Crystal record: BaFeF5 (P212121)

The starting structure is that of BaAlF5 (P212121), with Al replaced by Fe.

VASP relaxed the atoms and the lattice in PBE+U, with PBE PAW potentials (F, Fe_pv, Ba_sv_GW), a 520 eV cutoff, Gaussian smearing of 0.05 eV, U = 5.3 eV on Fe d and 4×4×2 k-points along the computed cell's own vectors. r2SCAN was run once at that geometry, with no U, from the same starting spins. The spins are collinear and spin–orbit coupling is left out, so no moment has an orbital part. An atom's moment is the part within a sphere round it, so the atoms' moments needn't add up to the cell's. In a test, such moments on V to Ni lay typically 0.2 to 0.4 μB from measured ordered moments. In a test, a search of spin orders like the one below ended with antiparallel spins for three in four known antiferromagnets, and with parallel ones for seven in eight ferromagnets.

Computing times, on virtual CPUs of a shared server
Method | k-points | Work | Runs | Total CPU time
PBE+U (VASP) | 4×4×2 | 1 cell of 28 atoms, relaxed | 6 | 13 h
r2SCAN (VASP) | 4×4×2 | 1 cell of 28 atoms, fixed geometry | 1 | 4.8 h
A total includes any relaxation, mostly from another method's geometry, and further runs for band edges, spin states, other properties or references, whose cells and meshes can differ.

The PBE+U formation energy is against the pure elements, each relaxed by the same method but with no U on Fe. It includes the fitted corrections of Wang et al. (2021) that the Materials Project uses: −0.462 eV for each F and −2.256 eV for each Fe. In a test on known compounds, such values lay typically 0.05 eV per atom from measured enthalpies, and over 0.18 in one case of ten. It doesn't show whether the crystal is stable against other compounds.

The crystal is orthorhombic (P212121). Its 28-atom cell in JSON:
{"lattice_angstrom": [[5.2756, 0.0, 0.0], [0.0, 5.7843, 0.0], [0.0, 0.0, 14.211]], "species": ["F", "F", "F", "F", "F", "F", "F", "F", "F", "F", "F", "F", "F", "F", "F", "F", "F", "F", "F", "F", "Fe", "Fe", "Fe", "Fe", "Ba", "Ba", "Ba", "Ba"], "fractional": [[0.9528, 0.6516, 0.4869], [0.4528, 0.8484, 0.5131], [0.0472, 0.1516, 0.0131], [0.5472, 0.3484, 0.9869], [0.9299, 0.8626, 0.3148], [0.4299, 0.6374, 0.6852], [0.0701, 0.3626, 0.1852], [0.5701, 0.1374, 0.8148], [0.9463, 0.6213, 0.027], [0.4463, 0.8787, 0.973], [0.0537, 0.1213, 0.473], [0.5537, 0.3787, 0.527], [0.6068, 0.5411, 0.1726], [0.1068, 0.9589, 0.8274], [0.3932, 0.0411, 0.3274], [0.8932, 0.4589, 0.6726], [0.1808, 0.4215, 0.8524], [0.6808, 0.0785, 0.1476], [0.8192, 0.9215, 0.6476], [0.3192, 0.5785, 0.3524], [0.1916, 0.853, 0.4115], [0.6916, 0.647, 0.5885], [0.8084, 0.353, 0.0885], [0.3084, 0.147, 0.9115], [0.7577, 0.3438, 0.3447], [0.2577, 0.1562, 0.6553], [0.2423, 0.8438, 0.1553], [0.7423, 0.6562, 0.8447]]}

Spin moments in μB, in the same order of atoms:
PBE+U: 0.00 0.00 0.00 0.00 0.09 −0.09 −0.09 0.09 −0.09 0.09 0.09 −0.09 −0.09 0.09 0.09 −0.09 0.09 −0.09 −0.09 0.09 4.41 −4.41 −4.41 4.41 0.00 0.00 0.00 0.00
r2SCAN: −0.01 0.01 0.01 −0.01 0.12 −0.12 −0.12 0.12 −0.12 0.12 0.12 −0.12 −0.11 0.11 0.11 −0.11 0.12 −0.12 −0.12 0.12 4.26 −4.26 −4.26 4.26 0.00 0.00 0.00 0.00

Property | Method and value
Net spin moment of the 28-atom cell | PBE+U gives 0.00 μB, r2SCAN gives 0.00 μB
Formation energy | PBE+U gives −3.371 eV/atom
Volume | PBE+U gives 15.49 Å³ per atom

In PBE+U the state given has antiparallel spins that cancel, and a gap at the computed k-points. Its spins started with sizes of 5 μB on Fe. The crystal was first relaxed from a start with parallel spins, and two other patterns of signs were then tried at that geometry. The lower lay 24 meV per atom of Fe below the first state, so it was relaxed in its turn and is the one given. The first had parallel spins, with a net moment of 20.00 μB for this cell. An order that wasn't tried may lie lower. The relaxation kept the symmetry of the atoms and their starting spins. Any distortions of under 0.02 Å were then averaged out.